Crystal record: Ge9Sn (I-4)

This crystal was modelled from Ge9Si (I-4; itself made from Ge by substitution) by replacing Si by Sn.

HSE06: hybrid DFT (VASP), gave the structure
r2SCAN: meta-GGA DFT (VASP), relaxed for itself
PET-OMAD-S: machine-learned potential, relaxed for itself
OFR2: meta-GGA DFT (VASP), relaxed for itself

Computing times, on virtual CPUs of a shared Intel Xeon server
Method | k-points | One run
HSE06 (VASP) | 3×3×3 | 18 min on 16 CPUs
r2SCAN (VASP) | 6×6×6 | 3 min on 8 CPUs
LAK (VASP) | 6×6×6 | 13 min on 4 CPUs
OFR2 (VASP) | 6×6×6 | 2.8 min on 4 CPUs
PET-OMAD-S | n/a | under 1 s on 1 CPU
One run is the wall time to compute the 10-atom cell from scratch, at fixed geometry with those k-points, plus any analysis of its bands, orbitals and charges, which differs between methods. Semilocal runs correct the energies, forces and stresses of HSE06 (VASP) for a coarse k-mesh, and a single run's time leaves them out.

OFR2 is an orbital-free form of r2SCAN, made for metals, which takes the density's Laplacian in place of the kinetic energy density. OFR2 typically makes a semiconductor's gap 1.0 eV too narrow. The HSE06 k-mesh is coarse, which can put its gap about 0.05 eV off.

The crystal is tetragonal (I-4). Its primitive cell in extended XYZ format, in Å:
10
Lattice="-4.5596 4.5596 2.8851 4.5596 -4.5596 2.8851 4.5596 4.5596 -2.8851" pbc="T T T"
Sn 0 0 2.885
Ge 6.351 0.912 -0.006
Ge 5.517 2.659 -1.533
Ge 3.648 1.791 2.891
Ge 2.659 3.602 1.533
Ge 0.912 2.768 0.006
Ge 4.56 0 1.443
Ge -1.791 3.648 2.879
Ge 1.901 0.958 4.418
Ge -0.958 1.901 1.352

Property | HSE06 | r2SCAN | PET-OMAD-S | OFR2
Band gap (eV) | 0.53 | 0.10 | n/a | 0.11
Formation energy (eV/atom) | 0.016 | 0.017 | 0.015 | 0.011
Volume per atom (Å³) | 23.99 | 23.96 | 23.87 | 23.47
Bulk modulus (GPa) | n/a | n/a | 60 | n/a

In HSE06 the valence edge is mainly Ge p; the conduction edge is mainly Ge s.

The measured band gap is 0.38 eV at 300 K (Lemieux-Leduc et al., 2024; one of 2 reports; on samples of about this composition whose sites are disordered), while HSE06 gives 0.53 eV.

At 0 K, PET-OMAD-S finds no imaginary vibration in a supercell of 80 atoms.